Crystal record: Y5ScPt3Pd3 (Imm2)

Y5ScPt3Pd3 was derived from Sc2RhPd (Fm-3m) by replacing 83.3% of the Sc by Y in an ordered pattern, then replacing Rh by Pt.

Our DFT code relaxed the cell in r2SCAN, with our DFT code's soft PAW datasets, plane waves to 500 eV, Gaussian smearing of 0.1 eV. That geometry also served for the hybrid HSE06 (our DFT code). A copy was also relaxed with PBEsol (our DFT code) and the machine-learned potential MACE-MPA-0.

Computing times, on virtual CPUs of a shared AMD EPYC server
Method | k-points | One run
r2SCAN (our DFT code) | 6×6×6 | 2.6 min on 1 CPU
r2SCAN (VASP) | 6×6×6 | not given
PBEsol (our DFT code) | 6×6×6 | 87 s on 1 CPU
r2SCAN+SOC (our DFT code) | 6×6×6 | 3.9 min on 6 CPUs
HISS (our DFT code) | 6×6×6 | 5.3 min on 12 CPUs
HSE06 (our DFT code) | 6×6×6 | 4.2 min on 12 CPUs
MACE-MPA-0 | n/a | under 1 s on 1 CPU
PBEsol+DMFT (w2dynamics) | 8×8×8 | not given
One run is the wall time to compute the 12-atom cell from scratch, at fixed geometry with those k-points, plus any analysis of its bands, orbitals and charges, which differs between methods. DMFT's k-points and times are for primitive cells, which can have fewer atoms, and one run covers its bands and all the iterations of its loop.

HSE06 tends to make a metal's bands too wide and its moments too large, so a GGA is often nearer to measurement. The density of states is a broadened average over interpolated bands, and can be 20% or more from the value at the Fermi level itself.

The crystal is orthorhombic (Imm2). Its primitive cell in extended XYZ format, in Å:
12
Lattice="0 -3.4479 3.4479 -6.9426 0 0 -3.4713 -6.9007 -3.4528" pbc="T T T"
Y -8.68 -5.179 -1.731
Y -1.736 -1.724 1.724
Y -5.208 -5.17 1.726
Y -1.737 -5.17 1.726
Y -5.208 -5.178 -1.731
Sc -5.204 -1.724 1.724
Pt -6.867 0 0
Pt -3.534 -3.383 0.065
Pt -7.006 -6.966 -0.07
Pd -6.861 -3.361 0.086
Pd -3.39 -6.987 -0.091
Pd -3.58 0 0

Property | r2SCAN | HSE06 | PBEsol | MACE-MPA-0
Formation energy (eV/atom) | −1.114 | n/a | −1.024 | −1.050
Volume per atom (Å³) | 20.65 | n/a | 20.08 | 20.96
Bulk modulus (GPa) | n/a | n/a | 114 | 97
Density of states within 0.4 eV of E_F (states/eV per atom) | 0.57 | 0.49 | 0.62 | n/a
Shear modulus (GPa) | n/a | n/a | 36 | 32
Debye temperature from elasticity (K) | n/a | n/a | 238 | 225

It has no band gap in r2SCAN. It has none in HISS or HSE06 either. Dynamical mean-field theory (PBEsol+DMFT in w2dynamics; U = 5.1 eV and J = 0.7 eV on Pd d) describes the paramagnet at 600 K. Such results depend on U and J. The paramagnet is a Fermi liquid. It has a mass enhancement of 1.0 and no large unscreened d moment.

At 0 K, PBEsol finds no imaginary vibration at the zone centre.